Computed properties of Cs3RbTl2Cl10 (Pmm2)

This crystal was built from Cs2TlCl5 (I4mm) by replacing 25% of the Cs by Rb in an ordered pattern.

How was it computed?
The geometry is from HSE06 (VASP, 450 eV cutoff) under symmetry constraints. Values from r2SCAN (VASP) and the machine-learned potential PET-MAD-S 1.6 follow a separate relaxation.

Computing times, on virtual CPUs of a shared Intel Xeon server
Method | k-points | One run
HSE06 (VASP) | 2×2×2 | 7.8 min on 8 CPUs
r2SCAN (VASP) | 3×3×3 | 5.1 min on 2 CPUs
TASK (VASP) | 3×3×3 | 7 min on 1 CPU
PET-MAD-S 1.6 | n/a | under 1 s on 1 CPU
One run is the wall time to compute the 16-atom cell from scratch, at fixed geometry with those k-points, plus any analysis of its bands, orbitals and charges, which differs between methods. Semilocal runs correct the energies, forces and stresses of HSE06 (VASP) for a coarse k-mesh, and a single run's time leaves them out.

A machine-learned potential finds that this structure, once disturbed, distorts and gains at least 10 meV per atom. Spin-orbit coupling is left out of the properties listed below, though the crystal holds Tl. The HSE06 k-mesh is coarse, which can put its gap about 0.05 eV off.

What does the calculation predict?
Band gap (eV): HSE06 gives 3.55, r2SCAN gives 2.55
Formation energy (eV/atom): HSE06 gives −1.460, r2SCAN gives −1.606, PET-MAD-S 1.6 gives −1.641
Volume per atom (Å³): HSE06 gives 37.92, r2SCAN gives 36.29, PET-MAD-S 1.6 gives 35.93
Harmonic-mean electron mass (m_e): r2SCAN gives 0.681

In HSE06 the gap is indirect; the valence edge is mainly Cl p; the conduction edge is mainly Tl s and Cl p. TASK in the program VASP disagrees on the harmonic-mean electron mass, giving 1.084 m_e.

What is known of its stability?
At 0 K, PET-MAD-S 1.6 finds almost no stiffness against one strain.

Where are the atoms?
data_Cs3RbTl2Cl10
_symmetry_space_group_name_H-M 'Pmm2'
_symmetry_Int_Tables_number 25
_cell_length_a 7.875
_cell_length_b 7.888
_cell_length_c 9.766
_cell_angle_alpha 90
_cell_angle_beta 90
_cell_angle_gamma 90
loop_
_atom_site_label
_atom_site_fract_x
_atom_site_fract_y
_atom_site_fract_z
Cl1 0 0 0.0453
Cl2 0.5 0.5 0.5373
Cl3 0.223 0.2244 0.7421
Cl4 0.275 0.2782 0.233
Rb1 0 0.5 0.0094
Cs1 0.5 0 0.5006
Cs2 0.5 0 0.9981
Cs3 0 0.5 0.5028
Tl1 0 0 0.7947
Tl2 0.5 0.5 0.2858